Trigonal Ti3Ta2NbC6 from first principles

The starting structure is that of TiTaC2 (R-3m), with 1/3 of the Ta replaced by Nb in one ordered arrangement.

How was it computed?
The geometry is from r2SCAN (our DFT code, 500 eV cutoff) under symmetry constraints. Values from PBEsol (our DFT code) follow a separate relaxation.

Computing times, on virtual CPUs of a shared AMD EPYC server
Method | k-points | One run
r2SCAN (our DFT code) | 11×11×2 | 34 s on 1 CPU
PBEsol (our DFT code) | 11×11×2 | 26 s on 1 CPU
mBEEF (VASP) | 11×11×2 | not given
rSCAN (VASP) | 11×11×2 | not given
HSE06 (our DFT code) | 10×10×2 | 41 s on 4 CPUs
HSE12+SOC (our DFT code) | 10×10×2 | 2.1 min on 12 CPUs
One run is the wall time to compute the 12-atom cell from scratch, at fixed geometry with those k-points, plus any analysis of its bands, orbitals and charges, which differs between methods.

The formation energy's elemental references include diamond-cubic C. The resistivity is only the part that phonons cause in a perfect, ordered crystal, by the Boltzmann equation with harmonic phonons and no thermal expansion. In tests, half of 74 compounds measured 1.1 to 2 times r2SCAN's value, or 1.2 to 2.1 times PBEsol's, in part from their defects. A quarter measured more, carbides often several times as much, and a few about a third less than was computed. Spin-orbit coupling is left out, and can matter with Ta: in tests with Ta, W, Re, Ir and Pt, leaving it out put the resistivity 4 to 36% low. The mean over directions is the inverse of the mean conductivity, and is near a polycrystal's value.

Where are the atoms?
The crystal is trigonal, P-3m1 (No. 164), with a = 3.116 Å, c = 15.222 Å. Its sites are C 2d (1/3, 2/3, 0.4177), 2d (2/3, 1/3, 0.0857), 2c (0, 0, 0.2494); Ti 2d (1/3, 2/3, 0.1664), 1b (0, 0, 1/2); Nb 1a (0, 0, 0); Ta 2d (2/3, 1/3, 0.3337).

What does the calculation predict?
Formation energy (eV/atom): r2SCAN gives −0.938, PBEsol gives −0.846
Volume per atom (Å³): r2SCAN gives 10.67, PBEsol gives 10.45
Resistivity from phonons at 300 K (mean over directions), in μΩ cm: r2SCAN gives 18.6, PBEsol gives 16.1
Bulk modulus (GPa): PBEsol gives 299

It has no band gap in r2SCAN. It has none in HSE06 or HSE12+SOC either.

What is known of its stability?
At 0 K, r2SCAN finds no imaginary vibration in a supercell of 600 atoms.